Relaxed structures: CdHg4Se2Te3

Films of CdHg4Se2Te3 with (100) faces were cut to different thicknesses. Each has the bulk's composition, and bare surfaces. Indices refer to the conventional cell of the ordered crystal (I-4m2). The in-plane lattice was held at the bulk's, and all atoms relaxed.

CdHg4Se2Te3 (I-4m2), relaxed in r2SCAN (our DFT code):
{"group": "I-4m2", "cell": {"a": 4.554, "c": 31.84}, "sites": [["Cd", "2b", 0, 0, 0.5], ["Hg", "4e", 0, 0, 0.1051], ["Hg", "4e", 0, 0, 0.3024], ["Se", "4f", 0, 0.5, 0.1513], ["Te", "2d", 0, 0.5, 0.75], ["Te", "4f", 0, 0.5, 0.5525]]}

CdHg4Se2Te3 (I-4m2), relaxed in AM05 (SIESTA):
{"group": "I-4m2", "cell": {"a": 4.549, "c": 31.749}, "sites": [["Cd", "2b", 0, 0, 0.5], ["Hg", "4e", 0, 0, 0.1048], ["Hg", "4e", 0, 0, 0.3024], ["Se", "4f", 0, 0.5, 0.1512], ["Te", "2d", 0, 0.5, 0.75], ["Te", "4f", 0, 0.5, 0.5525]]}

The (100) surface of CdHg4Se2Te3 (I-4m2), 4.5 Å film, relaxed in r2SCAN (our DFT code):
20
Lattice="31.834 0 0 0 4.554 0 0 0 15.2516" pbc="T T F"
Te 1.355 0.001 6.052
Te 14.152 4.548 6.146
Te 7.742 4.549 6.188
Se 20.382 0 6.448
Se 26.85 0.003 6.415
Cd 0.223 2.278 7.192
Hg 6.518 2.272 7.227
Hg 12.935 2.271 7.194
Hg 25.786 2.28 7.303
Hg 19.351 2.278 7.383
Hg 9.869 4.548 7.949
Hg 3.434 4.55 7.869
Hg 22.435 0.002 8.025
Hg 28.852 0.003 8.058
Cd 16.14 4.55 8.06
Se 4.465 2.274 8.804
Se 10.933 2.271 8.836
Te 23.659 2.279 9.063
Te 30.069 2.28 9.106
Te 17.272 2.273 9.2

The (100) surface of CdHg4Se2Te3 (I-4m2), 4.5 Å film, relaxed in PBEsol (our DFT code):
20
Lattice="31.5775 0 0 0 4.5109 0 0 0 15.2516" pbc="T T F"
Te 1.341 0.001 6.059
Te 7.684 4.506 6.195
Te 14.042 4.506 6.151
Se 26.639 0.003 6.42
Se 20.218 0 6.455
Cd 0.214 2.256 7.191
Hg 6.461 2.25 7.219
Hg 12.832 2.25 7.191
Hg 25.581 2.258 7.303
Hg 19.191 2.256 7.384
Hg 3.403 4.508 7.868
Hg 9.792 4.505 7.949
Hg 22.25 0.002 8.032
Hg 28.62 0.002 8.061
Cd 16.003 4.507 8.06
Se 10.851 2.25 8.832
Se 4.43 2.253 8.796
Te 23.473 2.258 9.056
Te 29.831 2.258 9.101
Te 17.13 2.252 9.192

The (100) surface of CdHg4Se2Te3 (I-4m2), 4.5 Å film, relaxed in AM05 (SIESTA):
20
Lattice="31.7534 0 0 0 4.5489 0 0 0 15.2516" pbc="T T F"
Te 1.358 0.002 6.035
Te 14.11 4.541 6.134
Te 7.719 4.543 6.187
Se 20.321 0.001 6.415
Se 26.779 0.005 6.389
Cd 0.225 2.276 7.204
Hg 6.489 2.268 7.231
Hg 12.91 2.267 7.21
Hg 25.739 2.28 7.311
Hg 19.301 2.276 7.374
Hg 3.424 4.545 7.878
Hg 9.862 4.541 7.941
Hg 22.366 0.004 8.02
Hg 28.786 0.005 8.041
Cd 16.102 4.544 8.047
Se 4.445 2.271 8.837
Se 10.903 2.266 8.863
Te 23.596 2.278 9.064
Te 29.987 2.279 9.118
Te 17.235 2.27 9.217

The (100) surface of CdHg4Se2Te3 (I-4m2), 6.8 Å film, relaxed in r2SCAN (our DFT code):
30
Lattice="31.834 0 0 0 4.554 0 0 0 17.5032" pbc="T T F"
Te 1.801 4.552 6.187
Te 7.912 4.552 6.222
Te 14.136 4.552 6.273
Se 20.669 4.552 6.403
Se 27.098 4.552 6.403
Cd 0.399 2.275 6.907
Hg 6.539 2.275 6.999
Hg 12.763 2.275 7.044
Hg 19.457 2.275 6.977
Hg 25.887 2.275 6.976
Se 4.576 2.275 8.752
Se 10.759 2.275 8.752
Te 17.278 2.275 8.752
Te 23.711 2.275 8.752
Te 30.137 2.275 8.752
Hg 2.967 4.552 8.752
Hg 9.152 4.552 8.752
Cd 15.518 4.552 8.752
Hg 21.936 4.552 8.752
Hg 28.36 4.552 8.752
Hg 6.539 2.275 10.505
Hg 12.763 2.275 10.459
Hg 19.457 2.275 10.526
Hg 25.887 2.275 10.527
Cd 0.399 2.275 10.597
Se 20.669 4.552 11.1
Se 27.098 4.552 11.1
Te 14.136 4.552 11.23
Te 1.801 4.552 11.316
Te 7.912 4.552 11.281

The (100) surface of CdHg4Se2Te3 (I-4m2), 6.8 Å film, relaxed in PBEsol (our DFT code):
30
Lattice="31.5775 0 0 0 4.5109 0 0 0 17.5032" pbc="T T F"
Te 1.779 4.509 6.211
Te 7.852 4.509 6.248
Te 14.037 4.509 6.291
Se 20.503 4.509 6.421
Se 26.877 4.509 6.42
Cd 0.388 2.253 6.937
Hg 6.487 2.253 7.025
Hg 19.296 2.253 6.999
Hg 25.672 2.253 6.998
Hg 12.674 2.253 7.066
Se 4.527 2.253 8.752
Se 10.675 2.253 8.752
Te 17.129 2.253 8.752
Te 23.508 2.253 8.752
Te 29.875 2.253 8.752
Hg 2.95 4.509 8.752
Hg 9.101 4.509 8.752
Cd 15.397 4.509 8.752
Hg 21.764 4.509 8.752
Hg 28.134 4.509 8.752
Hg 12.674 2.253 10.437
Hg 6.487 2.254 10.479
Hg 19.296 2.254 10.504
Hg 25.672 2.254 10.505
Cd 0.388 2.254 10.566
Se 20.503 4.509 11.082
Se 26.877 4.509 11.083
Te 14.037 4.509 11.212
Te 1.779 4.509 11.292
Te 7.852 4.509 11.255

The (100) surface of CdHg4Se2Te3 (I-4m2), 6.8 Å film, relaxed in AM05 (SIESTA):
30
Lattice="31.7534 0 0 0 4.5489 0 0 0 17.5032" pbc="T T F"
Te 1.829 4.547 6.175
Te 7.898 4.547 6.213
Te 14.097 4.547 6.27
Se 20.625 4.547 6.394
Se 27.035 4.547 6.395
Cd 0.429 2.272 6.948
Hg 6.542 2.272 7.03
Hg 19.418 2.272 7.011
Hg 25.831 2.272 7.012
Hg 12.726 2.272 7.065
Se 4.546 2.272 8.752
Se 10.695 2.272 8.752
Te 17.216 2.272 8.752
Te 23.63 2.272 8.752
Te 30.049 2.272 8.752
Hg 2.937 4.547 8.752
Hg 9.101 4.547 8.752
Cd 15.442 4.547 8.752
Hg 21.863 4.547 8.752
Hg 28.272 4.547 8.752
Hg 12.726 2.272 10.438
Hg 6.542 2.272 10.473
Hg 19.418 2.272 10.492
Hg 25.831 2.272 10.491
Cd 0.429 2.272 10.555
Se 20.625 4.547 11.109
Se 27.035 4.547 11.108
Te 14.097 4.547 11.233
Te 1.829 4.547 11.328
Te 7.898 4.547 11.29

The (100) surface of CdHg4Se2Te3 (I-4m2), 9.0 Å film, relaxed in r2SCAN (our DFT code):
40
Lattice="31.834 0 0 0 4.554 0 0 0 19.7549" pbc="T T F"
Se 20.526 4.552 6.018
Te 13.89 4.552 6.151
Se 27.076 4.551 6.221
Te 1.827 4.552 6.327
Te 7.754 4.552 6.447
Hg 19.429 2.275 6.834
Hg 25.916 2.274 6.956
Cd 0.517 2.275 7.231
Hg 12.736 2.275 7.247
Hg 6.538 2.275 7.519
Hg 22.226 4.552 7.99
Cd 15.729 4.551 8.249
Hg 28.602 4.552 8.334
Hg 9.545 4.552 8.552
Te 17.356 2.274 8.669
Te 23.734 2.275 8.653
Hg 3.305 4.551 8.687
Te 30.158 2.275 8.942
Se 10.911 2.275 9.118
Se 4.649 2.275 9.304
Se 20.566 4.551 10.45
Se 26.828 4.551 10.637
Te 14.241 4.551 10.813
Hg 19.222 2.274 11.068
Te 1.439 4.551 11.086
Te 7.817 4.551 11.102
Hg 25.462 2.274 11.203
Hg 12.685 2.274 11.421
Cd 31.646 2.275 11.506
Hg 6.309 2.274 11.765
Hg 22.455 4.551 12.236
Cd 16.434 4.551 12.524
Hg 28.653 4.551 12.507
Hg 9.999 4.551 12.798
Hg 3.512 4.551 12.92
Te 23.671 2.274 13.308
Te 17.744 2.274 13.428
Se 11.159 2.274 13.534
Te 29.807 2.274 13.604
Se 4.609 2.274 13.737

The (100) surface of CdHg4Se2Te3 (I-4m2), 9.0 Å film, relaxed in PBEsol (our DFT code):
40
Lattice="31.5775 0 0 0 4.5109 0 0 0 19.7549" pbc="T T F"
Se 20.43 4.508 6.1
Te 13.834 4.508 6.189
Te 1.812 4.508 6.347
Se 26.898 4.508 6.261
Te 7.733 4.508 6.46
Hg 19.316 2.252 6.854
Hg 25.736 2.252 6.946
Cd 0.489 2.253 7.22
Hg 12.659 2.253 7.251
Hg 6.497 2.253 7.476
Hg 21.971 4.508 8.206
Cd 15.591 4.508 8.331
Hg 28.306 4.508 8.458
Te 23.569 2.253 8.647
Te 17.233 2.253 8.662
Hg 9.391 4.508 8.666
Hg 3.184 4.508 8.754
Te 29.91 2.253 8.936
Se 10.825 2.253 9.084
Se 4.602 2.253 9.239
Se 20.391 4.508 10.515
Se 26.613 4.509 10.671
Te 14.121 4.509 10.818
Hg 18.972 2.253 11.001
Hg 25.18 2.253 11.089
Te 1.445 4.509 11.092
Te 7.781 4.509 11.108
Hg 12.517 2.253 11.297
Cd 31.379 2.253 11.424
Hg 6.182 2.253 11.549
Hg 22.286 4.509 12.279
Cd 16.278 4.509 12.535
Hg 28.448 4.509 12.504
Hg 9.947 4.509 12.808
Hg 3.527 4.509 12.901
Te 23.521 2.253 13.295
Te 17.601 2.253 13.408
Se 11.11 2.254 13.494
Te 29.623 2.253 13.566
Se 4.641 2.253 13.655

The (100) surface of CdHg4Se2Te3 (I-4m2), 9.0 Å film, relaxed in AM05 (SIESTA):
40
Lattice="31.7534 0 0 0 4.5489 0 0 0 19.7549" pbc="T T F"
Se 20.569 4.546 6.014
Te 13.862 4.546 6.165
Se 27.099 4.546 6.212
Te 1.884 4.546 6.332
Te 7.787 4.546 6.469
Hg 19.466 2.272 6.8
Hg 25.946 2.272 6.928
Cd 0.564 2.272 7.26
Hg 12.721 2.272 7.282
Hg 6.57 2.272 7.52
Hg 22.036 4.546 8.206
Cd 15.64 4.546 8.306
Hg 28.452 4.546 8.477
Te 17.326 2.272 8.587
Te 23.687 2.272 8.562
Hg 3.133 4.546 8.82
Hg 9.367 4.546 8.759
Te 30.091 2.272 8.933
Se 10.848 2.272 9.117
Se 4.608 2.272 9.26
Se 20.485 4.546 10.495
Se 26.725 4.546 10.638
Te 14.214 4.546 10.822
Hg 19.01 2.272 10.935
Hg 25.244 2.272 10.996
Te 1.449 4.546 11.168
Te 7.811 4.546 11.193
Hg 12.575 2.272 11.278
Cd 31.517 2.272 11.448
Hg 6.16 2.272 11.549
Hg 22.447 4.546 12.235
Cd 16.44 4.546 12.495
Hg 28.598 4.546 12.473
Hg 10.069 4.546 12.826
Hg 3.589 4.546 12.955
Te 23.664 2.272 13.286
Te 17.761 2.272 13.423
Se 11.222 2.272 13.543
Te 29.738 2.272 13.59
Se 4.692 2.272 13.74
